Crystal record: Rb4Au6S5 (P31m)

Rb4Au6S5 was derived from Cs4Au6S5 (P31m) by replacing Cs by Rb.

Method
The geometry is from PBEsol (GPAW, 550 eV cutoff) under symmetry constraints. Single-point runs followed with TPSS (Quantum ESPRESSO). Values from the machine-learned potential PET-OMat-S follow a separate relaxation.

Computing times, on virtual CPUs of a shared server
Method | k-points | One run
PBEsol (GPAW) | 3×3×5 | 5 min on 2 CPUs
TPSS (Quantum ESPRESSO) | 3×3×5 | not given
PET-OMat-S | n/a | under 1 s on 1 CPU
One run is the wall time to compute the 15-atom cell from scratch, at fixed geometry with those k-points, plus any analysis of its bands, orbitals and charges, which differs between methods.

The formation energy's elemental references include the S8 molecule.

Properties
Band gap (eV): PBEsol gives 2.15, TPSS gives 2.34
Formation energy (eV/atom): PBEsol gives −0.597, PET-OMat-S gives −0.684
Volume per atom (Å³): PBEsol gives 29.73, PET-OMat-S gives 32.98
Bulk modulus (GPa): PET-OMat-S gives 10

In PBEsol the gap is nearly direct; the valence edge is mainly S p and Au d.

Experiment
A sample of this composition has been made, with a cell that fits P-62c (Klepp et al., 1996).

Stability
At 0 K, PET-OMat-S finds no imaginary vibration in a supercell of 30 atoms.

Structure
The crystal is trigonal (P31m). Its primitive cell in fractional coordinates:
a, b, c = 9.995, 9.995, 5.156 Å; α, β, γ = 90°, 90°, 120°
S 0.3333 0.6667 0.1771
S 0.6667 0.3333 0.1771
S 0.7549 0.7549 0.6751
S 0.2451 0 0.6751
S 0 0.2451 0.6751
Rb 0 0 0.1239
Rb 0 0.5893 0.4568
Rb 0.4107 0.4107 0.4568
Rb 0.5893 0 0.4568
Au 0.7201 0.5477 0.9264
Au 0.4523 0.1724 0.9264
Au 0.8276 0.2799 0.9264
Au 0.5477 0.7201 0.9264
Au 0.2799 0.8276 0.9264
Au 0.1724 0.4523 0.9264